Relaxed structures: SrTe

Films of SrTe with (110) faces were cut to different thicknesses. Each has the bulk's composition, and bare surfaces. The in-plane lattice was held at the bulk's, and all atoms relaxed.

The (110) surface of SrTe (Fm-3m), 4.7 Å film, relaxed in PBEsol (Quantum ESPRESSO):
4
Lattice="6.6064 0 0 0 4.6715 0 0 0 15.3384" pbc="T T F"
Te 0 2.336 6.39
Sr 3.303 2.336 6.852
Sr 0 0 8.486
Te 3.303 0 8.949

The (110) surface of SrTe (Fm-3m), 7.0 Å film, relaxed in PBEsol (Quantum ESPRESSO):
6
Lattice="6.6064 0 0 0 4.6715 0 0 0 17.6767" pbc="T T F"
Te 0 2.336 6.472
Sr 3.303 2.336 6.65
Sr 0 0 8.838
Te 3.303 0 8.838
Sr 3.303 2.336 11.027
Te 0 2.336 11.205

The (110) surface of SrTe (Fm-3m), 9.4 Å film, relaxed in PBEsol (Quantum ESPRESSO):
8
Lattice="6.6064 0 0 0 4.6715 0 0 0 20.0151" pbc="T T F"
Te 0 2.336 6.425
Sr 3.303 2.336 6.75
Sr 0 0 8.657
Te 3.303 0 8.9
Te 0 2.336 11.115
Sr 3.303 2.336 11.358
Sr 0 0 13.265
Te 3.303 0 13.59

The (110) surface of SrTe (Fm-3m), 11.7 Å film, relaxed in PBEsol (Quantum ESPRESSO):
10
Lattice="6.6064 0 0 0 4.6715 0 0 0 22.3535" pbc="T T F"
Te 0 2.336 6.457
Sr 3.303 2.336 6.693
Sr 0 0 8.748
Te 3.303 0 8.851
Te 0 2.336 11.177
Sr 3.303 2.336 11.177
Te 3.303 0 13.502
Sr 0 0 13.605
Sr 3.303 2.336 15.66
Te 0 2.336 15.896
